Relaxed structures: In3Al5N6P2

In In3Al5N6P2, one Al atom in 15 (site 2 of 5) was replaced by Mg, Zn or Ge. All runs used one cell of 48 atoms, in which the atoms and the lattice relaxed.

In3Al5N6P2 (P3m1), relaxed in r2SCAN:
{"group": "P3m1", "cell": {"a": 3.44, "c": 22.815}, "sites": [["Al", "1a", 0, 0, 0.1191], ["Al", "1a", 0, 0, 0.6057], ["Al", "1b", "1/3", "2/3", 0.2685], ["Al", "1b", "1/3", "2/3", 0.5025], ["Al", "1b", "1/3", "2/3", 0.7562], ["In", "1a", 0, 0, 0.3844], ["In", "1a", 0, 0, 0.8725], ["In", "1b", "1/3", "2/3", 0.0008], ["N", "1a", 0, 0, 0.4809], ["N", "1a", 0, 0, 0.9668], ["N", "1b", "1/3", "2/3", 0.0973], ["N", "1b", "1/3", "2/3", 0.3508], ["N", "1b", "1/3", "2/3", 0.5845], ["N", "1b", "1/3", "2/3", 0.838], ["P", "1a", 0, 0, 0.2226], ["P", "1a", 0, 0, 0.7094]]}

In3Al5N6P2 (P3m1), relaxed in PBEsol:
{"group": "P3m1", "cell": {"a": 3.431, "c": 22.833}, "sites": [["Al", "1a", 0, 0, 0.395], ["Al", "1a", 0, 0, 0.8815], ["Al", "1b", "1/3", "2/3", 0.2434], ["Al", "1b", "1/3", "2/3", 0.4978], ["Al", "1b", "1/3", "2/3", 0.7312], ["In", "1a", 0, 0, 0.1271], ["In", "1a", 0, 0, 0.6152], ["In", "1b", "1/3", "2/3", 0.9991], ["N", "1a", 0, 0, 0.0331], ["N", "1a", 0, 0, 0.5189], ["N", "1b", "1/3", "2/3", 0.1615], ["N", "1b", "1/3", "2/3", 0.4155], ["N", "1b", "1/3", "2/3", 0.6488], ["N", "1b", "1/3", "2/3", 0.9029], ["P", "1a", 0, 0, 0.2912], ["P", "1a", 0, 0, 0.778]]}

In3Al5N6P2 (P3m1), relaxed in HSE06:
{"group": "P3m1", "cell": {"a": 3.44, "c": 22.705}, "sites": [["Al", "1a", 0, 0, 0.119], ["Al", "1a", 0, 0, 0.6058], ["Al", "1c", "2/3", "1/3", 0.2684], ["Al", "1c", "2/3", "1/3", 0.5024], ["Al", "1c", "2/3", "1/3", 0.7564], ["In", "1a", 0, 0, 0.3841], ["In", "1a", 0, 0, 0.8722], ["In", "1c", "2/3", "1/3", 0.0005], ["N", "1a", 0, 0, 0.4805], ["N", "1a", 0, 0, 0.9669], ["N", "1c", "2/3", "1/3", 0.0968], ["N", "1c", "2/3", "1/3", 0.3512], ["N", "1c", "2/3", "1/3", 0.5846], ["N", "1c", "2/3", "1/3", 0.8388], ["P", "1a", 0, 0, 0.2227], ["P", "1a", 0, 0, 0.7098]]}

In3Al5N6P2 (P3m1), relaxed in HISS:
{"group": "P3m1", "cell": {"a": 3.426, "c": 22.539}, "sites": [["Al", "1a", 0, 0, 0.3935], ["Al", "1a", 0, 0, 0.8812], ["Al", "1b", "1/3", "2/3", 0.2435], ["Al", "1b", "1/3", "2/3", 0.4976], ["Al", "1b", "1/3", "2/3", 0.7318], ["In", "1a", 0, 0, 0.1279], ["In", "1a", 0, 0, 0.6163], ["In", "1b", "1/3", "2/3", 0], ["N", "1a", 0, 0, 0.0331], ["N", "1a", 0, 0, 0.5201], ["N", "1b", "1/3", "2/3", 0.1606], ["N", "1b", "1/3", "2/3", 0.4154], ["N", "1b", "1/3", "2/3", 0.6487], ["N", "1b", "1/3", "2/3", 0.9038], ["P", "1a", 0, 0, 0.2894], ["P", "1a", 0, 0, 0.7772]]}

Mg substituting for Al (site 2 of 5) in In3Al5N6P2 (P3m1), 1 in 15, relaxed in r2SCAN:
{"group": "P31m", "cell": {"a": 5.929, "c": 23.036}, "sites": [["Al", "1a", 0, 0, 0.5022], ["Al", "1a", 0, 0, 0.7565], ["Al", "2b", "1/3", "2/3", 0.2673], ["Al", "2b", "1/3", "2/3", 0.5045], ["Al", "2b", "1/3", "2/3", 0.7562], ["Al", "3c", 0, 0.3329, 0.6057], ["Al", "3c", 0, 0.3338, 0.1171], ["In", "1a", 0, 0, 0.9997], ["In", "2b", "1/3", "2/3", 0.9996], ["In", "3c", 0, 0.3335, 0.872], ["In", "3c", 0, 0.3408, 0.3871], ["Mg", "1a", 0, 0, 0.2778], ["N", "1a", 0, 0, 0.095], ["N", "1a", 0, 0, 0.3641], ["N", "1a", 0, 0, 0.5843], ["N", "1a", 0, 0, 0.8372], ["N", "2b", "1/3", "2/3", 0.095], ["N", "2b", "1/3", "2/3", 0.3492], ["N", "2b", "1/3", "2/3", 0.5858], ["N", "2b", "1/3", "2/3", 0.837], ["N", "3c", 0, 0.3333, 0.9651], ["N", "3c", 0, 0.3384, 0.4831], ["P", "3c", 0, 0.3313, 0.2192], ["P", "3c", 0, 0.3328, 0.7088]]}

Mg substituting for Al (site 2 of 5) in In3Al5N6P2 (P3m1), 1 in 15, relaxed in PBEsol:
{"group": "P31m", "cell": {"a": 5.912, "c": 23.055}, "sites": [["Al", "1a", 0, 0, 0.5015], ["Al", "1a", 0, 0, 0.7569], ["Al", "2b", "1/3", "2/3", 0.267], ["Al", "2b", "1/3", "2/3", 0.5043], ["Al", "2b", "1/3", "2/3", 0.7565], ["Al", "3c", 0, 0.3327, 0.605], ["Al", "3c", 0, 0.3336, 0.1165], ["In", "1a", 0, 0, 0.9997], ["In", "2b", "1/3", "2/3", 0.9997], ["In", "3c", 0, 0.3336, 0.8724], ["In", "3c", 0, 0.3425, 0.3875], ["Mg", "1a", 0, 0, 0.2797], ["N", "1a", 0, 0, 0.0946], ["N", "1a", 0, 0, 0.3659], ["N", "1a", 0, 0, 0.5839], ["N", "1a", 0, 0, 0.8377], ["N", "2b", "1/3", "2/3", 0.0948], ["N", "2b", "1/3", "2/3", 0.3492], ["N", "2b", "1/3", "2/3", 0.5859], ["N", "2b", "1/3", "2/3", 0.8374], ["N", "3c", 0, 0.3335, 0.9652], ["N", "3c", 0, 0.3389, 0.4833], ["P", "3c", 0, 0.3268, 0.2187], ["P", "3c", 0, 0.3326, 0.7083]]}

Mg substituting for Al (site 2 of 5) in In3Al5N6P2 (P3m1), 1 in 15, relaxed in HSE06:
{"group": "P31m", "cell": {"a": 5.927, "c": 22.926}, "sites": [["Al", "1a", 0, 0, 0.502], ["Al", "1a", 0, 0, 0.7566], ["Al", "2b", "1/3", "2/3", 0.2673], ["Al", "2b", "1/3", "2/3", 0.5044], ["Al", "2b", "1/3", "2/3", 0.7563], ["Al", "3c", 0, 0.3329, 0.6059], ["Al", "3c", 0, 0.3339, 0.117], ["In", "1a", 0, 0, 0.9993], ["In", "2b", "1/3", "2/3", 0.9993], ["In", "3c", 0, 0.3335, 0.8717], ["In", "3c", 0, 0.3405, 0.3868], ["Mg", "1a", 0, 0, 0.2778], ["N", "1a", 0, 0, 0.0944], ["N", "1a", 0, 0, 0.3645], ["N", "1a", 0, 0, 0.5843], ["N", "1a", 0, 0, 0.8379], ["N", "2b", "1/3", "2/3", 0.0944], ["N", "2b", "1/3", "2/3", 0.3497], ["N", "2b", "1/3", "2/3", 0.5859], ["N", "2b", "1/3", "2/3", 0.8377], ["N", "3c", 0, 0.3334, 0.9652], ["N", "3c", 0, 0.3387, 0.4827], ["P", "3c", 0, 0.3308, 0.2192], ["P", "3c", 0, 0.3328, 0.7093]]}

Mg substituting for Al (site 2 of 5) in In3Al5N6P2 (P3m1), 1 in 15, relaxed in HISS:
{"group": "P31m", "cell": {"a": 5.902, "c": 22.772}, "sites": [["Al", "1a", 0, 0, 0.502], ["Al", "1a", 0, 0, 0.7568], ["Al", "2b", "1/3", "2/3", 0.2674], ["Al", "2b", "1/3", "2/3", 0.5043], ["Al", "2b", "1/3", "2/3", 0.7566], ["Al", "3c", 0, 0.3329, 0.6063], ["Al", "3c", 0, 0.3339, 0.1169], ["In", "1a", 0, 0, 0.9989], ["In", "2b", "1/3", "2/3", 0.9989], ["In", "3c", 0, 0.3335, 0.8717], ["In", "3c", 0, 0.3398, 0.3865], ["Mg", "1a", 0, 0, 0.2773], ["N", "1a", 0, 0, 0.0938], ["N", "1a", 0, 0, 0.3643], ["N", "1a", 0, 0, 0.5843], ["N", "1a", 0, 0, 0.8385], ["N", "2b", "1/3", "2/3", 0.0937], ["N", "2b", "1/3", "2/3", 0.3501], ["N", "2b", "1/3", "2/3", 0.5859], ["N", "2b", "1/3", "2/3", 0.8384], ["N", "3c", 0, 0.3333, 0.9652], ["N", "3c", 0, 0.3387, 0.4821], ["P", "3c", 0, 0.3323, 0.2192], ["P", "3c", 0, 0.3328, 0.7099]]}

Zn substituting for Al (site 2 of 5) in In3Al5N6P2 (P3m1), 1 in 15, relaxed in r2SCAN:
{"group": "P31m", "cell": {"a": 5.927, "c": 22.952}, "sites": [["Al", "1a", 0, 0, 0.5021], ["Al", "1a", 0, 0, 0.7564], ["Al", "2b", "1/3", "2/3", 0.2686], ["Al", "2b", "1/3", "2/3", 0.5032], ["Al", "2b", "1/3", "2/3", 0.7563], ["Al", "3c", 0, 0.3332, 0.6052], ["Al", "3c", 0, 0.3334, 0.1185], ["In", "1a", 0, 0, 0.0006], ["In", "2b", "1/3", "2/3", 0.0007], ["In", "3c", 0, 0.3334, 0.8725], ["In", "3c", 0, 0.3357, 0.3854], ["N", "1a", 0, 0, 0.0963], ["N", "1a", 0, 0, 0.3575], ["N", "1a", 0, 0, 0.5842], ["N", "1a", 0, 0, 0.8375], ["N", "2b", "1/3", "2/3", 0.0964], ["N", "2b", "1/3", "2/3", 0.35], ["N", "2b", "1/3", "2/3", 0.585], ["N", "2b", "1/3", "2/3", 0.8374], ["N", "3c", 0, 0.3334, 0.966], ["N", "3c", 0, 0.336, 0.482], ["P", "3c", 0, 0.3289, 0.2212], ["P", "3c", 0, 0.3331, 0.7087], ["Zn", "1a", 0, 0, 0.2715]]}

Zn substituting for Al (site 2 of 5) in In3Al5N6P2 (P3m1), 1 in 15, relaxed in PBEsol:
{"group": "P31m", "cell": {"a": 5.911, "c": 22.967}, "sites": [["Al", "1a", 0, 0, 0.5017], ["Al", "1a", 0, 0, 0.7569], ["Al", "2b", "1/3", "2/3", 0.2686], ["Al", "2b", "1/3", "2/3", 0.5029], ["Al", "2b", "1/3", "2/3", 0.7567], ["Al", "3c", 0, 0.3331, 0.6045], ["Al", "3c", 0, 0.3333, 0.1181], ["In", "1a", 0, 0, 0.0007], ["In", "2b", "1/3", "2/3", 0.0009], ["In", "3c", 0, 0.3335, 0.873], ["In", "3c", 0, 0.3361, 0.3857], ["N", "1a", 0, 0, 0.0962], ["N", "1a", 0, 0, 0.3577], ["N", "1a", 0, 0, 0.5841], ["N", "1a", 0, 0, 0.838], ["N", "2b", "1/3", "2/3", 0.0963], ["N", "2b", "1/3", "2/3", 0.3502], ["N", "2b", "1/3", "2/3", 0.5849], ["N", "2b", "1/3", "2/3", 0.8379], ["N", "3c", 0, 0.3334, 0.9662], ["N", "3c", 0, 0.3359, 0.4821], ["P", "3c", 0, 0.3265, 0.2208], ["P", "3c", 0, 0.333, 0.7082], ["Zn", "1a", 0, 0, 0.2725]]}

Zn substituting for Al (site 2 of 5) in In3Al5N6P2 (P3m1), 1 in 15, relaxed in HSE06:
{"group": "P31m", "cell": {"a": 5.926, "c": 22.851}, "sites": [["Al", "1a", 0, 0, 0.502], ["Al", "1a", 0, 0, 0.7566], ["Al", "2b", "1/3", "2/3", 0.2683], ["Al", "2b", "1/3", "2/3", 0.5033], ["Al", "2b", "1/3", "2/3", 0.7564], ["Al", "3c", 0, 0.3331, 0.6054], ["Al", "3c", 0, 0.3334, 0.1182], ["In", "1a", 0, 0, 0.0001], ["In", "2b", "1/3", "2/3", 0.0002], ["In", "3c", 0, 0.3334, 0.8721], ["In", "3c", 0, 0.3362, 0.3854], ["N", "1a", 0, 0, 0.0956], ["N", "1a", 0, 0, 0.359], ["N", "1a", 0, 0, 0.5843], ["N", "1a", 0, 0, 0.8382], ["N", "2b", "1/3", "2/3", 0.0957], ["N", "2b", "1/3", "2/3", 0.3503], ["N", "2b", "1/3", "2/3", 0.5852], ["N", "2b", "1/3", "2/3", 0.8381], ["N", "3c", 0, 0.3334, 0.9659], ["N", "3c", 0, 0.3365, 0.4818], ["P", "3c", 0, 0.329, 0.221], ["P", "3c", 0, 0.333, 0.7092], ["Zn", "1a", 0, 0, 0.2724]]}

Zn substituting for Al (site 2 of 5) in In3Al5N6P2 (P3m1), 1 in 15, relaxed in HISS:
{"group": "P31m", "cell": {"a": 5.9, "c": 22.697}, "sites": [["Al", "1a", 0, 0, 0.5019], ["Al", "1a", 0, 0, 0.7568], ["Al", "2b", "1/3", "2/3", 0.2684], ["Al", "2b", "1/3", "2/3", 0.5032], ["Al", "2b", "1/3", "2/3", 0.7567], ["Al", "3c", 0, 0.3331, 0.6058], ["Al", "3c", 0, 0.3334, 0.1181], ["In", "1a", 0, 0, 0.9998], ["In", "2b", "1/3", "2/3", 0.9998], ["In", "3c", 0, 0.3334, 0.8721], ["In", "3c", 0, 0.3358, 0.3851], ["N", "1a", 0, 0, 0.0949], ["N", "1a", 0, 0, 0.3589], ["N", "1a", 0, 0, 0.5843], ["N", "1a", 0, 0, 0.8389], ["N", "2b", "1/3", "2/3", 0.095], ["N", "2b", "1/3", "2/3", 0.3506], ["N", "2b", "1/3", "2/3", 0.5852], ["N", "2b", "1/3", "2/3", 0.8387], ["N", "3c", 0, 0.3334, 0.966], ["N", "3c", 0, 0.3365, 0.4812], ["P", "3c", 0, 0.3295, 0.221], ["P", "3c", 0, 0.3331, 0.7098], ["Zn", "1a", 0, 0, 0.2721]]}

Ge substituting for Al (site 2 of 5) in In3Al5N6P2 (P3m1), 1 in 15, relaxed in r2SCAN:
{"group": "P31m", "cell": {"a": 5.959, "c": 22.907}, "sites": [["Al", "1a", 0, 0, 0.504], ["Al", "1a", 0, 0, 0.756], ["Al", "2b", "1/3", "2/3", 0.2712], ["Al", "2b", "1/3", "2/3", 0.5038], ["Al", "2b", "1/3", "2/3", 0.7561], ["Al", "3c", 0, 0.3332, 0.1163], ["Al", "3c", 0, 0.3333, 0.6073], ["Ge", "1a", 0, 0, 0.2637], ["In", "1a", 0, 0, 0.9993], ["In", "2b", "1/3", "2/3", 0.9993], ["In", "3c", 0, 0.3313, 0.3859], ["In", "3c", 0, 0.3332, 0.8717], ["N", "1a", 0, 0, 0.0976], ["N", "1a", 0, 0, 0.3466], ["N", "1a", 0, 0, 0.5855], ["N", "1a", 0, 0, 0.8378], ["N", "2b", "1/3", "2/3", 0.0971], ["N", "2b", "1/3", "2/3", 0.3516], ["N", "2b", "1/3", "2/3", 0.5852], ["N", "2b", "1/3", "2/3", 0.8378], ["N", "3c", 0, 0.3325, 0.4815], ["N", "3c", 0, 0.3332, 0.9665], ["P", "3c", 0, 0.3334, 0.7101], ["P", "3c", 0, 0.3389, 0.2222]]}

Ge substituting for Al (site 2 of 5) in In3Al5N6P2 (P3m1), 1 in 15, relaxed in PBEsol:
{"group": "P31m", "cell": {"a": 5.941, "c": 22.925}, "sites": [["Al", "1a", 0, 0, 0.5034], ["Al", "1a", 0, 0, 0.7565], ["Al", "2b", "1/3", "2/3", 0.2718], ["Al", "2b", "1/3", "2/3", 0.5031], ["Al", "2b", "1/3", "2/3", 0.7566], ["Al", "3c", 0, 0.3333, 0.606], ["Al", "3c", 0, 0.3335, 0.1161], ["Ge", "1a", 0, 0, 0.2633], ["In", "1a", 0, 0, 0], ["In", "2b", "1/3", "2/3", 0.9998], ["In", "3c", 0, 0.3302, 0.3862], ["In", "3c", 0, 0.3332, 0.8725], ["N", "1a", 0, 0, 0.0977], ["N", "1a", 0, 0, 0.3466], ["N", "1a", 0, 0, 0.5852], ["N", "1a", 0, 0, 0.8382], ["N", "2b", "1/3", "2/3", 0.0971], ["N", "2b", "1/3", "2/3", 0.3525], ["N", "2b", "1/3", "2/3", 0.585], ["N", "2b", "1/3", "2/3", 0.8383], ["N", "3c", 0, 0.3328, 0.4818], ["N", "3c", 0, 0.3331, 0.9667], ["P", "3c", 0, 0.3335, 0.7091], ["P", "3c", 0, 0.3407, 0.2217]]}

Ge substituting for Al (site 2 of 5) in In3Al5N6P2 (P3m1), 1 in 15, relaxed in HSE06:
{"group": "P31m", "cell": {"a": 5.958, "c": 22.809}, "sites": [["Al", "1a", 0, 0, 0.5041], ["Al", "1a", 0, 0, 0.7561], ["Al", "2b", "1/3", "2/3", 0.2714], ["Al", "2b", "1/3", "2/3", 0.5038], ["Al", "2b", "1/3", "2/3", 0.7562], ["Al", "3c", 0, 0.3332, 0.1157], ["Al", "3c", 0, 0.3333, 0.6077], ["Ge", "1a", 0, 0, 0.2639], ["In", "1a", 0, 0, 0.9988], ["In", "2b", "1/3", "2/3", 0.9987], ["In", "3c", 0, 0.3315, 0.3858], ["In", "3c", 0, 0.3333, 0.8714], ["N", "1a", 0, 0, 0.0969], ["N", "1a", 0, 0, 0.347], ["N", "1a", 0, 0, 0.5857], ["N", "1a", 0, 0, 0.8385], ["N", "2b", "1/3", "2/3", 0.0965], ["N", "2b", "1/3", "2/3", 0.3521], ["N", "2b", "1/3", "2/3", 0.5854], ["N", "2b", "1/3", "2/3", 0.8386], ["N", "3c", 0, 0.3323, 0.4812], ["N", "3c", 0, 0.3332, 0.9666], ["P", "3c", 0, 0.3334, 0.7107], ["P", "3c", 0, 0.3389, 0.2221]]}

Ge substituting for Al (site 2 of 5) in In3Al5N6P2 (P3m1), 1 in 15, relaxed in HISS:
{"group": "P31m", "cell": {"a": 5.929, "c": 22.675}, "sites": [["Al", "1a", 0, 0, 0.504], ["Al", "1a", 0, 0, 0.7565], ["Al", "2b", "1/3", "2/3", 0.2714], ["Al", "2b", "1/3", "2/3", 0.5037], ["Al", "2b", "1/3", "2/3", 0.7566], ["Al", "3c", 0, 0.3332, 0.1155], ["Al", "3c", 0, 0.3333, 0.608], ["Ge", "1a", 0, 0, 0.264], ["In", "1a", 0, 0, 0.9985], ["In", "2b", "1/3", "2/3", 0.9984], ["In", "3c", 0, 0.3315, 0.3856], ["In", "3c", 0, 0.3333, 0.8715], ["N", "1a", 0, 0, 0.0964], ["N", "1a", 0, 0, 0.347], ["N", "1a", 0, 0, 0.5856], ["N", "1a", 0, 0, 0.8391], ["N", "2b", "1/3", "2/3", 0.096], ["N", "2b", "1/3", "2/3", 0.3522], ["N", "2b", "1/3", "2/3", 0.5853], ["N", "2b", "1/3", "2/3", 0.8391], ["N", "3c", 0, 0.3322, 0.4806], ["N", "3c", 0, 0.3332, 0.9667], ["P", "3c", 0, 0.3334, 0.7111], ["P", "3c", 0, 0.3381, 0.2222]]}
